Relaxed structures: AgIn3

In AgIn3, every Ag atom was replaced by Cu, Pd or Au. Each began in the structure of AgIn3, and the atoms and the lattice relaxed within its symmetry.

CuIn3 (I4/mmm), unstable to distortion according to a learned potential, relaxed in PBEsol (GPAW) (doubtful):
{"group": "I4/mmm", "cell": {"a": 4.36, "c": 8.752}, "sites": [["Cu", "2a", 0, 0, 0], ["In", "2b", 0, 0, 0.5], ["In", "4d", 0, 0.5, 0.25]]}

PdIn3 (I4/mmm), unstable to distortion according to a learned potential, relaxed in PBEsol (GPAW):
{"group": "I4/mmm", "cell": {"a": 4.329, "c": 8.715}, "sites": [["In", "2b", 0, 0, 0.5], ["In", "4d", 0, 0.5, 0.25], ["Pd", "2a", 0, 0, 0]]}

CuIn3 (I4/mmm), held on the lattice of AgIn3, relaxed in PBEsol (GPAW):
{"group": "I4/mmm", "cell": {"a": 4.471, "c": 8.938}, "sites": [["Cu", "2a", 0, 0, 0], ["In", "2b", 0, 0, 0.5], ["In", "4d", 0, 0.5, 0.25]]}
